Relaxed structures: GaNbO4

In GaNbO4, every Ga atom was replaced by Al, In or Lu. Each began in the structure of GaNbO4, and the atoms and the lattice relaxed within its symmetry.

InNbO4 (C2/m), relaxed in r2SCAN:
{"group": "C2/m", "cell": {"a": 13.253, "b": 3.89, "c": 6.967, "beta": 107.34}, "sites": [["In", "4i", 0.1942, 0, 0.2986], ["Nb", "4i", 0.0985, 0, 0.7178], ["O", "4i", 0.0502, 0, 0.3695], ["O", "4i", 0.1269, 0.5, 0.695], ["O", "4i", 0.1311, 0, 0.9877], ["O", "4i", 0.2468, 0, 0.6472]]}

LuNbO4 (C2/m), relaxed in r2SCAN:
{"group": "C2/m", "cell": {"a": 13.283, "b": 3.954, "c": 7.047, "beta": 106.58}, "sites": [["Lu", "4i", 0.1962, 0, 0.2915], ["Nb", "4i", 0.0986, 0, 0.7102], ["O", "4i", 0.0496, 0, 0.3676], ["O", "4i", 0.1247, 0.5, 0.693], ["O", "4i", 0.1332, 0, 0.9779], ["O", "4i", 0.2429, 0, 0.6415]]}

LuNbO4 (C2/m), relaxed in PBEsol:
{"group": "C2/m", "cell": {"a": 13.241, "b": 3.946, "c": 7.019, "beta": 106.54}, "sites": [["Lu", "4i", 0.1965, 0, 0.2912], ["Nb", "4i", 0.0988, 0, 0.7085], ["O", "4i", 0.05, 0, 0.368], ["O", "4i", 0.1247, 0.5, 0.6924], ["O", "4i", 0.1333, 0, 0.9775], ["O", "4i", 0.2432, 0, 0.641]]}

LuNbO4 (C2/m), held on the lattice of GaNbO4, relaxed in r2SCAN:
{"group": "C2/m", "cell": {"a": 12.491, "b": 3.794, "c": 6.622, "beta": 107.9}, "sites": [["Lu", "4i", 0.1935, 0, 0.2874], ["Nb", "4i", 0.0995, 0, 0.7194], ["O", "4i", 0.0559, 0, 0.3871], ["O", "4i", 0.0982, 0, 0.9872], ["O", "4i", 0.1312, 0.5, 0.7274], ["O", "4i", 0.2478, 0, 0.6526]]}

LuNbO4 (C2/m), held on the lattice of GaNbO4, relaxed in PBEsol:
{"group": "C2/m", "cell": {"a": 12.526, "b": 3.791, "c": 6.61, "beta": 107.94}, "sites": [["Lu", "4i", 0.1932, 0, 0.2868], ["Nb", "4i", 0.1, 0, 0.7183], ["O", "4i", 0.0557, 0, 0.3867], ["O", "4i", 0.0972, 0, 0.9864], ["O", "4i", 0.1323, 0.5, 0.7289], ["O", "4i", 0.2476, 0, 0.6514]]}
